Crystal record: Au3Cu3Sn5Bi (P3m1)

The starting structure is that of SnCu (P6_3/mmc), with 1/2 of the Cu replaced by Au and 1/6 of the Sn replaced by Bi in one ordered arrangement.

We optimised the atoms and lattice with plane-wave r2SCAN in VASP, keeping the symmetry. For comparison we relaxed it with PBEsol (VASP) and the machine-learned potential PET-OMAD-S.

Computing times, on virtual CPUs of a shared Intel Xeon server
Method | k-points | One run
r2SCAN (VASP) | 9×9×2 | not given
r2SCAN (GPAW) | 9×9×2 | 3.2 min on 8 CPUs
PBEsol (VASP) | 9×9×2 | not given
PET-OMAD-S | n/a | under 1 s on 1 CPU
One run is the wall time to compute the 12-atom cell from scratch, at fixed geometry with those k-points, plus any analysis of its bands, orbitals and charges, which differs between methods.

The density of states is a broadened average over interpolated bands, and can be 20% or more from the value at the Fermi level itself. The k-mesh alone can make changes of about 3% in the density of states, so its trend here is hardly resolved.

data_Au3Cu3Sn5Bi
_symmetry_space_group_name_H-M 'P3m1'
_symmetry_Int_Tables_number 156
_cell_length_a 4.298
_cell_length_b 4.298
_cell_length_c 15.962
_cell_angle_alpha 90
_cell_angle_beta 90
_cell_angle_gamma 120
loop_
_atom_site_label
_atom_site_fract_x
_atom_site_fract_y
_atom_site_fract_z
Cu1 0.3333 0.6667 0.0098
Cu2 0.3333 0.6667 0.1629
Cu3 0.3333 0.6667 0.3248
Sn1 0.6667 0.3333 0.085
Sn2 0.6667 0.3333 0.4018
Sn3 0 0 0.5785
Sn4 0.6667 0.3333 0.7564
Sn5 0 0 0.9346
Au1 0.3333 0.6667 0.489
Au2 0.3333 0.6667 0.6674
Au3 0.3333 0.6667 0.846
Bi1 0 0 0.2439

Property | r2SCAN | PBEsol | PET-OMAD-S
Formation energy (eV/atom) | −0.046 | −0.118 | −0.112
Volume per atom (Å³) | 21.27 | 20.84 | 20.78
Bulk modulus (GPa) | n/a | n/a | 83
Density of states within 0.4 eV of E_F (states/eV per atom) | 0.35 | 0.36 | n/a

It has no band gap in r2SCAN.

At 0 K, PET-OMAD-S finds no imaginary vibration in a supercell of 48 atoms.